Relaxed structures: In2GaP3

Hydrostatic pressure was applied to In2GaP3. The atoms and the lattice relaxed at each pressure.

In2GaP3 (I-4m2), at 2 GPa, relaxed in LDA (GPAW):
{"group": "I-4m2", "cell": {"a": 3.986, "c": 16.975}, "sites": [["Ga", "2a", 0, 0, 0], ["In", "4e", 0, 0, 0.3371], ["P", "2c", 0, 0.5, 0.25], ["P", "4f", 0, 0.5, 0.5753]]}

In2GaP3 (I-4m2), at 4 GPa, relaxed in LDA (GPAW):
{"group": "I-4m2", "cell": {"a": 3.957, "c": 16.855}, "sites": [["Ga", "2a", 0, 0, 0], ["In", "4e", 0, 0, 0.3372], ["P", "2c", 0, 0.5, 0.25], ["P", "4f", 0, 0.5, 0.5752]]}

In2GaP3 (I-4m2), at 8 GPa, relaxed in r2SCAN (VASP):
{"group": "I-4m2", "cell": {"a": 3.937, "c": 16.864}, "sites": [["Ga", "2a", 0, 0, 0], ["In", "4e", 0, 0, 0.3377], ["P", "2c", 0, 0.5, 0.25], ["P", "4f", 0, 0.5, 0.5738]]}

In2GaP3 (I-4m2), at 8 GPa, relaxed in PBEsol (Quantum ESPRESSO):
{"group": "I-4m2", "cell": {"a": 3.921, "c": 16.757}, "sites": [["Ga", "2a", 0, 0, 0], ["In", "4e", 0, 0, 0.3377], ["P", "2c", 0, 0.5, 0.25], ["P", "4f", 0, 0.5, 0.5739]]}

In2GaP3 (I-4m2), at 8 GPa, relaxed in LDA (GPAW):
{"group": "I-4m2", "cell": {"a": 3.906, "c": 16.645}, "sites": [["Ga", "2a", 0, 0, 0], ["In", "4e", 0, 0, 0.3372], ["P", "2c", 0, 0.5, 0.25], ["P", "4f", 0, 0.5, 0.575]]}
